Relaxed structures: Ti2CN

In Ti2CN, every Ti atom was replaced by Si, Zr or Hf. Each began in the structure of Ti2CN, and the atoms and the lattice relaxed within its symmetry.

Zr2CN (R-3m), relaxed in LDA (VASP):
{"group": "R-3m", "cell": {"a": 3.248, "c": 15.904}, "sites": [["C", "3b", 0, 0, 0.5], ["N", "3a", 0, 0, 0], ["Zr", "6c", 0, 0, 0.2496]]}

Hf2CN (R-3m), relaxed in LDA (VASP):
{"group": "R-3m", "cell": {"a": 3.201, "c": 15.668}, "sites": [["C", "3b", 0, 0, 0.5], ["Hf", "6c", 0, 0, 0.2492], ["N", "3a", 0, 0, 0]]}

Zr2CN (R-3m), held on the lattice of Ti2CN, relaxed in LDA (VASP):
{"group": "R-3m", "cell": {"a": 2.982, "c": 14.646}, "sites": [["C", "3b", 0, 0, 0.5], ["N", "3a", 0, 0, 0], ["Zr", "6c", 0, 0, 0.2504]]}
